Relaxed structures: FeRu3

In FeRu3, every Ru atom was replaced by Co, Ni or Pt. Each began in the structure of FeRu3, and the atoms and the lattice relaxed within its symmetry.

FeRu3 (I4/mmm), spin-polarized, relaxed in PBEsol (VASP):
{"group": "I4/mmm", "cell": {"a": 3.695, "c": 7.463}, "sites": [["Fe", "2a", 0, 0, 0], ["Ru", "2b", 0, 0, 0.5], ["Ru", "4d", 0, 0.5, 0.25]]}

FeRu3 (I4/mmm), spin-polarized, relaxed in LDA (our DFT code):
{"group": "I4/mmm", "cell": {"a": 3.67, "c": 7.362}, "sites": [["Fe", "2a", 0, 0, 0], ["Ru", "2b", 0, 0, 0.5], ["Ru", "4d", 0, 0.5, 0.25]]}

FeRu3 (I4/mmm), spin-polarized, relaxed in BEEF-vdW (VASP):
{"group": "I4/mmm", "cell": {"a": 3.753, "c": 7.627}, "sites": [["Fe", "2a", 0, 0, 0], ["Ru", "2b", 0, 0, 0.5], ["Ru", "4d", 0, 0.5, 0.25]]}

FeCo3 (P4/mmm), spin-polarized, not the ground state, relaxed in PBEsol (VASP):
{"group": "P4/mmm", "cell": {"a": 3.45, "c": 6.929}, "sites": [["Co", "1b", 0, 0, 0.5], ["Co", "1c", 0.5, 0.5, 0], ["Co", "4i", 0, 0.5, 0.2537], ["Fe", "1a", 0, 0, 0], ["Fe", "1d", 0.5, 0.5, 0.5]]}

FeCo3 (started in P4/mmm), spin-polarized, not the ground state, relaxed in LDA (our DFT code) (doubtful):
{"group": "I4/mmm", "cell": {"a": 3.385, "c": 6.787}, "sites": [["Co", "2b", 0, 0, 0.5], ["Co", "4d", 0, 0.5, 0.25], ["Fe", "2a", 0, 0, 0]]}

FePt3 (I4/mmm), spin-polarized, not the ground state, relaxed in PBEsol (VASP):
{"group": "I4/mmm", "cell": {"a": 3.885, "c": 7.597}, "sites": [["Fe", "2a", 0, 0, 0], ["Pt", "2b", 0, 0, 0.5], ["Pt", "4d", 0, 0.5, 0.25]]}

FePt3 (I4/mmm), spin-polarized, not the ground state, relaxed in LDA (our DFT code):
{"group": "I4/mmm", "cell": {"a": 3.848, "c": 7.56}, "sites": [["Fe", "2a", 0, 0, 0], ["Pt", "2b", 0, 0, 0.5], ["Pt", "4d", 0, 0.5, 0.25]]}

FePt3 (I4/mmm), spin-polarized, not the ground state, relaxed in BEEF-vdW (VASP):
{"group": "I4/mmm", "cell": {"a": 3.967, "c": 7.736}, "sites": [["Fe", "2a", 0, 0, 0], ["Pt", "2b", 0, 0, 0.5], ["Pt", "4d", 0, 0.5, 0.25]]}

FePt3 (I4/mmm), spin-polarized, not the ground state, relaxed in r2SCAN (our DFT code) (doubtful: the result may have an error that comes from the set-up or the analysis):
{"group": "I4/mmm", "cell": {"a": 3.924, "c": 7.654}, "sites": [["Fe", "2a", 0, 0, 0], ["Pt", "2b", 0, 0, 0.5], ["Pt", "4d", 0, 0.5, 0.25]]}

FeCo3 (P4/mmm), held on the lattice of FeRu3, spin-polarized, relaxed in PBEsol (VASP):
{"group": "P4/mmm", "cell": {"a": 3.695, "c": 7.463}, "sites": [["Co", "1b", 0, 0, 0.5], ["Co", "1c", 0.5, 0.5, 0], ["Co", "4i", 0, 0.5, 0.2518], ["Fe", "1a", 0, 0, 0], ["Fe", "1d", 0.5, 0.5, 0.5]]}

FeCo3 (P4/mmm), held on the lattice of FeRu3, spin-polarized, relaxed in LDA (our DFT code):
{"group": "P4/mmm", "cell": {"a": 3.67, "c": 7.362}, "sites": [["Co", "1b", 0, 0, 0.5], ["Co", "1c", 0.5, 0.5, 0], ["Co", "4i", 0, 0.5, 0.2538], ["Fe", "1a", 0, 0, 0], ["Fe", "1d", 0.5, 0.5, 0.5]]}

FeCo3 (P4/mmm), held on the lattice of FeRu3, spin-polarized, relaxed in r2SCAN (our DFT code) (doubtful):
{"group": "P4/mmm", "cell": {"a": 3.733, "c": 7.59}, "sites": [["Co", "1b", 0, 0, 0.5], ["Co", "1c", 0.5, 0.5, 0], ["Co", "4i", 0, 0.5, 0.2458], ["Fe", "1a", 0, 0, 0], ["Fe", "1d", 0.5, 0.5, 0.5]]}
